Relaxed structures: NbMo3N4

One point defect at a time was put into NbMo3N4: N vacancy (next to 6 Mo); Mo vacancy (site 2 of 2). The perfect cell has 32 atoms. Its lattice was held, and the atoms relaxed.

A neutral N vacancy (next to 6 Mo) in NbMo3N4 (P-6m2), 32-atom cell, relaxed in PBEsol (VASP):
{"group": "P3m1", "cell": {"a": 5.715, "c": 11.338}, "sites": [["Mo", "1b", "1/3", "2/3", 0.2474], ["Mo", "1b", "1/3", "2/3", 0.7514], ["Mo", "1b", "1/3", "2/3", 0.9996], ["Mo", "3d", 0.3263, 0.1632, 0.7522], ["Mo", "3d", 0.3336, 0.1668, 0.2491], ["Mo", "3d", 0.3353, 0.1676, 0.0005], ["N", "1a", 0, 0, 0.8868], ["N", "1c", "2/3", "1/3", 0.3721], ["N", "1c", "2/3", "1/3", 0.6292], ["N", "3d", 0.002, 0.501, 0.8788], ["N", "3d", 0.1656, 0.3313, 0.3729], ["N", "3d", 0.1663, 0.3326, 0.6255], ["N", "3d", 0.5002, 0.0005, 0.1188], ["Nb", "1b", "1/3", "2/3", 0.4999], ["Nb", "3d", 0.333, 0.1665, 0.5003]]}

A neutral Mo vacancy (site 2 of 2) in NbMo3N4 (P-6m2), 32-atom cell, relaxed in PBEsol (VASP):
{"group": "P3m1", "cell": {"a": 5.715, "c": 11.338}, "sites": [["Mo", "1a", 0, 0, 0.0073], ["Mo", "1a", 0, 0, 0.7503], ["Mo", "3d", 0.0051, 0.5025, 0.0015], ["Mo", "3d", 0.0098, 0.5049, 0.7512], ["Mo", "3d", 0.5096, 0.0192, 0.2503], ["N", "1b", "1/3", "2/3", 0.3686], ["N", "1b", "1/3", "2/3", 0.6256], ["N", "1c", "2/3", "1/3", 0.1178], ["N", "1c", "2/3", "1/3", 0.8808], ["N", "3d", 0.1658, 0.3316, 0.8829], ["N", "3d", 0.1693, 0.3385, 0.1197], ["N", "3d", 0.3333, 0.1667, 0.6256], ["N", "3d", 0.3422, 0.1711, 0.3734], ["Nb", "1a", 0, 0, 0.4916], ["Nb", "3d", 0.5008, 0.0017, 0.4985]]}
